Relaxed structures: CdZn4Se3Te2

In CdZn4Se3Te2, every Cd atom was replaced by Mg, Hg or Pb. Each began in the structure of CdZn4Se3Te2, and the atoms and the lattice relaxed within its symmetry.

CdZn4Se3Te2 (R3m), relaxed in r2SCAN (our DFT code):
{"group": "R3m", "cell": {"a": 4.185, "c": 51.77}, "sites": [["Cd", "3a", 0, 0, 0.9983], ["Se", "3a", 0, 0, 0.1501], ["Se", "3a", 0, 0, 0.545], ["Se", "3a", 0, 0, 0.7552], ["Te", "3a", 0, 0, 0.3569], ["Te", "3a", 0, 0, 0.9444], ["Zn", "3a", 0, 0, 0.1975], ["Zn", "3a", 0, 0, 0.4077], ["Zn", "3a", 0, 0, 0.5923], ["Zn", "3a", 0, 0, 0.8026]]}

CdZn4Se3Te2 (R3m), relaxed in N12 (VASP):
{"group": "R3m", "cell": {"a": 4.171, "c": 51.516}, "sites": [["Cd", "3a", 0, 0, 0.0016], ["Se", "3a", 0, 0, 0.2449], ["Se", "3a", 0, 0, 0.4549], ["Se", "3a", 0, 0, 0.8499], ["Te", "3a", 0, 0, 0.0555], ["Te", "3a", 0, 0, 0.6434], ["Zn", "3a", 0, 0, 0.1974], ["Zn", "3a", 0, 0, 0.4076], ["Zn", "3a", 0, 0, 0.5925], ["Zn", "3a", 0, 0, 0.8024]]}

CdZn4Se3Te2 (R3m), relaxed in r2SCAN+rVV10 (our DFT code):
{"group": "R3m", "cell": {"a": 4.161, "c": 51.539}, "sites": [["Cd", "3a", 0, 0, 0.9982], ["Se", "3a", 0, 0, 0.1501], ["Se", "3a", 0, 0, 0.545], ["Se", "3a", 0, 0, 0.7552], ["Te", "3a", 0, 0, 0.357], ["Te", "3a", 0, 0, 0.9444], ["Zn", "3a", 0, 0, 0.1975], ["Zn", "3a", 0, 0, 0.4078], ["Zn", "3a", 0, 0, 0.5922], ["Zn", "3a", 0, 0, 0.8027]]}

CdZn4Se3Te2 (R3m), relaxed in HISS (our DFT code):
{"group": "R3m", "cell": {"a": 4.178, "c": 51.687}, "sites": [["Cd", "3a", 0, 0, 0.9984], ["Se", "3a", 0, 0, 0.1501], ["Se", "3a", 0, 0, 0.5452], ["Se", "3a", 0, 0, 0.7551], ["Te", "3a", 0, 0, 0.3566], ["Te", "3a", 0, 0, 0.9446], ["Zn", "3a", 0, 0, 0.1976], ["Zn", "3a", 0, 0, 0.4075], ["Zn", "3a", 0, 0, 0.5925], ["Zn", "3a", 0, 0, 0.8025]]}

MgZn4Se3Te2 (R3m), relaxed in r2SCAN (our DFT code):
{"group": "R3m", "cell": {"a": 4.169, "c": 51.583}, "sites": [["Mg", "3a", 0, 0, 0.9993], ["Se", "3a", 0, 0, 0.15], ["Se", "3a", 0, 0, 0.5452], ["Se", "3a", 0, 0, 0.7548], ["Te", "3a", 0, 0, 0.356], ["Te", "3a", 0, 0, 0.9452], ["Zn", "3a", 0, 0, 0.1976], ["Zn", "3a", 0, 0, 0.4071], ["Zn", "3a", 0, 0, 0.5926], ["Zn", "3a", 0, 0, 0.8023]]}

MgZn4Se3Te2 (R3m), relaxed in N12 (VASP):
{"group": "R3m", "cell": {"a": 4.147, "c": 51.397}, "sites": [["Mg", "3a", 0, 0, 0.9994], ["Se", "3a", 0, 0, 0.15], ["Se", "3a", 0, 0, 0.5453], ["Se", "3a", 0, 0, 0.7546], ["Te", "3a", 0, 0, 0.3559], ["Te", "3a", 0, 0, 0.9454], ["Zn", "3a", 0, 0, 0.1976], ["Zn", "3a", 0, 0, 0.407], ["Zn", "3a", 0, 0, 0.5927], ["Zn", "3a", 0, 0, 0.8022]]}

MgZn4Se3Te2 (R3m), relaxed in r2SCAN+rVV10 (our DFT code):
{"group": "R3m", "cell": {"a": 4.148, "c": 51.373}, "sites": [["Mg", "3a", 0, 0, 0.9992], ["Se", "3a", 0, 0, 0.15], ["Se", "3a", 0, 0, 0.5451], ["Se", "3a", 0, 0, 0.7548], ["Te", "3a", 0, 0, 0.3561], ["Te", "3a", 0, 0, 0.9451], ["Zn", "3a", 0, 0, 0.1976], ["Zn", "3a", 0, 0, 0.4072], ["Zn", "3a", 0, 0, 0.5925], ["Zn", "3a", 0, 0, 0.8024]]}

MgZn4Se3Te2 (R3m), relaxed in HISS (our DFT code):
{"group": "R3m", "cell": {"a": 4.161, "c": 51.579}, "sites": [["Mg", "3a", 0, 0, 0.9993], ["Se", "3a", 0, 0, 0.15], ["Se", "3a", 0, 0, 0.5453], ["Se", "3a", 0, 0, 0.7547], ["Te", "3a", 0, 0, 0.3559], ["Te", "3a", 0, 0, 0.9453], ["Zn", "3a", 0, 0, 0.1976], ["Zn", "3a", 0, 0, 0.407], ["Zn", "3a", 0, 0, 0.5927], ["Zn", "3a", 0, 0, 0.8023]]}

HgZn4Se3Te2 (R3m), relaxed in r2SCAN (our DFT code):
{"group": "R3m", "cell": {"a": 4.187, "c": 51.79}, "sites": [["Hg", "3a", 0, 0, 0.0024], ["Se", "3a", 0, 0, 0.2446], ["Se", "3a", 0, 0, 0.4549], ["Se", "3a", 0, 0, 0.8498], ["Te", "3a", 0, 0, 0.0558], ["Te", "3a", 0, 0, 0.643], ["Zn", "3a", 0, 0, 0.1973], ["Zn", "3a", 0, 0, 0.4076], ["Zn", "3a", 0, 0, 0.5922], ["Zn", "3a", 0, 0, 0.8024]]}

HgZn4Se3Te2 (R3m), relaxed in N12 (VASP):
{"group": "R3m", "cell": {"a": 4.177, "c": 51.638}, "sites": [["Hg", "3a", 0, 0, 0.9977], ["Se", "3a", 0, 0, 0.1503], ["Se", "3a", 0, 0, 0.5451], ["Se", "3a", 0, 0, 0.7553], ["Te", "3a", 0, 0, 0.3569], ["Te", "3a", 0, 0, 0.9442], ["Zn", "3a", 0, 0, 0.1976], ["Zn", "3a", 0, 0, 0.4078], ["Zn", "3a", 0, 0, 0.5923], ["Zn", "3a", 0, 0, 0.8028]]}

HgZn4Se3Te2 (R3m), relaxed in r2SCAN+rVV10 (our DFT code):
{"group": "R3m", "cell": {"a": 4.163, "c": 51.559}, "sites": [["Hg", "3a", 0, 0, 0.0025], ["Se", "3a", 0, 0, 0.2446], ["Se", "3a", 0, 0, 0.4549], ["Se", "3a", 0, 0, 0.8498], ["Te", "3a", 0, 0, 0.0558], ["Te", "3a", 0, 0, 0.6429], ["Zn", "3a", 0, 0, 0.1972], ["Zn", "3a", 0, 0, 0.4077], ["Zn", "3a", 0, 0, 0.5921], ["Zn", "3a", 0, 0, 0.8024]]}

HgZn4Se3Te2 (R3m), relaxed in HISS (our DFT code):
{"group": "R3m", "cell": {"a": 4.183, "c": 51.584}, "sites": [["Hg", "3a", 0, 0, 0.998], ["Se", "3a", 0, 0, 0.1502], ["Se", "3a", 0, 0, 0.5453], ["Se", "3a", 0, 0, 0.755], ["Te", "3a", 0, 0, 0.3564], ["Te", "3a", 0, 0, 0.9447], ["Zn", "3a", 0, 0, 0.1977], ["Zn", "3a", 0, 0, 0.4074], ["Zn", "3a", 0, 0, 0.5928], ["Zn", "3a", 0, 0, 0.8025]]}

PbZn4Se3Te2 (R3m), unstable to distortion according to a learned potential, relaxed in r2SCAN (our DFT code):
{"group": "R3m", "cell": {"a": 4.144, "c": 55.575}, "sites": [["Pb", "3a", 0, 0, 0.9988], ["Se", "3a", 0, 0, 0.1501], ["Se", "3a", 0, 0, 0.5411], ["Se", "3a", 0, 0, 0.7591], ["Te", "3a", 0, 0, 0.3649], ["Te", "3a", 0, 0, 0.9372], ["Zn", "3a", 0, 0, 0.1953], ["Zn", "3a", 0, 0, 0.4135], ["Zn", "3a", 0, 0, 0.5858], ["Zn", "3a", 0, 0, 0.8042]]}

PbZn4Se3Te2 (R3m), unstable to distortion according to a learned potential, relaxed in N12 (VASP):
{"group": "R3m", "cell": {"a": 4.108, "c": 55.828}, "sites": [["Pb", "3a", 0, 0, 0.9993], ["Se", "3a", 0, 0, 0.1503], ["Se", "3a", 0, 0, 0.5409], ["Se", "3a", 0, 0, 0.7594], ["Te", "3a", 0, 0, 0.3654], ["Te", "3a", 0, 0, 0.9371], ["Zn", "3a", 0, 0, 0.1949], ["Zn", "3a", 0, 0, 0.4135], ["Zn", "3a", 0, 0, 0.5851], ["Zn", "3a", 0, 0, 0.8041]]}

PbZn4Se3Te2 (R3m), unstable to distortion according to a learned potential, relaxed in r2SCAN+rVV10 (our DFT code):
{"group": "R3m", "cell": {"a": 4.111, "c": 55.486}, "sites": [["Pb", "3a", 0, 0, 0.9988], ["Se", "3a", 0, 0, 0.1502], ["Se", "3a", 0, 0, 0.541], ["Se", "3a", 0, 0, 0.7593], ["Te", "3a", 0, 0, 0.3652], ["Te", "3a", 0, 0, 0.9373], ["Zn", "3a", 0, 0, 0.1951], ["Zn", "3a", 0, 0, 0.4135], ["Zn", "3a", 0, 0, 0.5855], ["Zn", "3a", 0, 0, 0.8042]]}

PbZn4Se3Te2 (R3m), unstable to distortion according to a learned potential, relaxed in HISS (our DFT code):
{"group": "R3m", "cell": {"a": 4.141, "c": 55.456}, "sites": [["Pb", "3a", 0, 0, 0.9989], ["Se", "3a", 0, 0, 0.15], ["Se", "3a", 0, 0, 0.5411], ["Se", "3a", 0, 0, 0.7589], ["Te", "3a", 0, 0, 0.3645], ["Te", "3a", 0, 0, 0.9373], ["Zn", "3a", 0, 0, 0.1954], ["Zn", "3a", 0, 0, 0.4135], ["Zn", "3a", 0, 0, 0.5861], ["Zn", "3a", 0, 0, 0.8043]]}

PbZn4Se3Te2 (R3m), held on the lattice of CdZn4Se3Te2, relaxed in r2SCAN (our DFT code):
{"group": "R3m", "cell": {"a": 4.185, "c": 51.766}, "sites": [["Pb", "3a", 0, 0, 0.9981], ["Se", "3a", 0, 0, 0.1493], ["Se", "3a", 0, 0, 0.54], ["Se", "3a", 0, 0, 0.7583], ["Te", "3a", 0, 0, 0.3647], ["Te", "3a", 0, 0, 0.9366], ["Zn", "3a", 0, 0, 0.1962], ["Zn", "3a", 0, 0, 0.415], ["Zn", "3a", 0, 0, 0.5866], ["Zn", "3a", 0, 0, 0.8052]]}

PbZn4Se3Te2 (R3m), held on the lattice of CdZn4Se3Te2, relaxed in N12 (VASP):
{"group": "R3m", "cell": {"a": 4.17, "c": 51.513}, "sites": [["Pb", "3a", 0, 0, 0.0019], ["Se", "3a", 0, 0, 0.2419], ["Se", "3a", 0, 0, 0.4598], ["Se", "3a", 0, 0, 0.8507], ["Te", "3a", 0, 0, 0.0631], ["Te", "3a", 0, 0, 0.6354], ["Zn", "3a", 0, 0, 0.1949], ["Zn", "3a", 0, 0, 0.4132], ["Zn", "3a", 0, 0, 0.5852], ["Zn", "3a", 0, 0, 0.8039]]}

PbZn4Se3Te2 (R3m), held on the lattice of CdZn4Se3Te2, relaxed in r2SCAN+rVV10 (our DFT code):
{"group": "R3m", "cell": {"a": 4.161, "c": 51.545}, "sites": [["Pb", "3a", 0, 0, 0.998], ["Se", "3a", 0, 0, 0.1492], ["Se", "3a", 0, 0, 0.5399], ["Se", "3a", 0, 0, 0.7583], ["Te", "3a", 0, 0, 0.3649], ["Te", "3a", 0, 0, 0.9366], ["Zn", "3a", 0, 0, 0.1962], ["Zn", "3a", 0, 0, 0.4151], ["Zn", "3a", 0, 0, 0.5865], ["Zn", "3a", 0, 0, 0.8053]]}

PbZn4Se3Te2 (R3m), held on the lattice of CdZn4Se3Te2, relaxed in HISS (our DFT code):
{"group": "R3m", "cell": {"a": 4.178, "c": 51.686}, "sites": [["Pb", "3a", 0, 0, 0.9984], ["Se", "3a", 0, 0, 0.1492], ["Se", "3a", 0, 0, 0.5401], ["Se", "3a", 0, 0, 0.7582], ["Te", "3a", 0, 0, 0.3645], ["Te", "3a", 0, 0, 0.9366], ["Zn", "3a", 0, 0, 0.1962], ["Zn", "3a", 0, 0, 0.4148], ["Zn", "3a", 0, 0, 0.5868], ["Zn", "3a", 0, 0, 0.8052]]}
